Relaxed structures: Ga5AlN4As2

In Ga5AlN4As2, every Al atom was replaced by B, In or Sb. Each began in the structure of Ga5AlN4As2, and the atoms and the lattice relaxed within its symmetry.

Ga5BN4As2 (P3m1), relaxed in PBEsol (VASP):
{"group": "P3m1", "cell": {"a": 3.311, "c": 16.927}, "sites": [["As", "1c", "2/3", "1/3", 0.3469], ["As", "1c", "2/3", "1/3", 0.7216], ["B", "1b", "1/3", "2/3", 0.2994], ["Ga", "1b", "1/3", "2/3", 0.0189], ["Ga", "1b", "1/3", "2/3", 0.6425], ["Ga", "1c", "2/3", "1/3", 0.1695], ["Ga", "1c", "2/3", "1/3", 0.4918], ["Ga", "1c", "2/3", "1/3", 0.8689], ["N", "1b", "1/3", "2/3", 0.2061], ["N", "1b", "1/3", "2/3", 0.5288], ["N", "1b", "1/3", "2/3", 0.9021], ["N", "1c", "2/3", "1/3", 0.0536]]}

Ga5InN4As2 (P3m1), unstable to distortion according to a learned potential, relaxed in PBEsol (VASP):
{"group": "P3m1", "cell": {"a": 3.24, "c": 19.897}, "sites": [["As", "1c", "2/3", "1/3", 0.4135], ["As", "1c", "2/3", "1/3", 0.7402], ["Ga", "1b", "1/3", "2/3", 0.6675], ["Ga", "1b", "1/3", "2/3", 0.9961], ["Ga", "1c", "2/3", "1/3", 0.124], ["Ga", "1c", "2/3", "1/3", 0.5357], ["Ga", "1c", "2/3", "1/3", 0.8674], ["In", "1b", "1/3", "2/3", 0.2672], ["N", "1b", "1/3", "2/3", 0.1496], ["N", "1b", "1/3", "2/3", 0.5733], ["N", "1b", "1/3", "2/3", 0.8937], ["N", "1c", "2/3", "1/3", 0.0217]]}

Ga5SbN4As2 (P3m1), unstable to distortion according to a learned potential, relaxed in PBEsol (VASP):
{"group": "P3m1", "cell": {"a": 3.256, "c": 19.771}, "sites": [["As", "1c", "2/3", "1/3", 0.4122], ["As", "1c", "2/3", "1/3", 0.7389], ["Ga", "1b", "1/3", "2/3", 0.6676], ["Ga", "1b", "1/3", "2/3", 0.995], ["Ga", "1c", "2/3", "1/3", 0.1246], ["Ga", "1c", "2/3", "1/3", 0.5356], ["Ga", "1c", "2/3", "1/3", 0.8653], ["N", "1b", "1/3", "2/3", 0.1538], ["N", "1b", "1/3", "2/3", 0.5721], ["N", "1b", "1/3", "2/3", 0.8941], ["N", "1c", "2/3", "1/3", 0.024], ["Sb", "1b", "1/3", "2/3", 0.2669]]}

Ga5SbN4As2 (P3m1), held on the lattice of Ga5AlN4As2, relaxed in r2SCAN (VASP):
{"group": "P3m1", "cell": {"a": 3.433, "c": 17.255}, "sites": [["As", "1c", "2/3", "1/3", 0.3947], ["As", "1c", "2/3", "1/3", 0.7364], ["Ga", "1b", "1/3", "2/3", 0.0057], ["Ga", "1b", "1/3", "2/3", 0.6689], ["Ga", "1c", "2/3", "1/3", 0.1318], ["Ga", "1c", "2/3", "1/3", 0.531], ["Ga", "1c", "2/3", "1/3", 0.8769], ["N", "1b", "1/3", "2/3", 0.1469], ["N", "1b", "1/3", "2/3", 0.5597], ["N", "1b", "1/3", "2/3", 0.8927], ["N", "1c", "2/3", "1/3", 0.0194], ["Sb", "1b", "1/3", "2/3", 0.286]]}

Ga5SbN4As2 (P3m1), held on the lattice of Ga5AlN4As2, relaxed in PBEsol (VASP):
{"group": "P3m1", "cell": {"a": 3.409, "c": 17.381}, "sites": [["As", "1c", "2/3", "1/3", 0.3947], ["As", "1c", "2/3", "1/3", 0.7373], ["Ga", "1b", "1/3", "2/3", 0.0057], ["Ga", "1b", "1/3", "2/3", 0.6676], ["Ga", "1c", "2/3", "1/3", 0.1325], ["Ga", "1c", "2/3", "1/3", 0.5301], ["Ga", "1c", "2/3", "1/3", 0.8768], ["N", "1b", "1/3", "2/3", 0.1478], ["N", "1b", "1/3", "2/3", 0.5597], ["N", "1b", "1/3", "2/3", 0.8931], ["N", "1c", "2/3", "1/3", 0.0204], ["Sb", "1b", "1/3", "2/3", 0.2843]]}
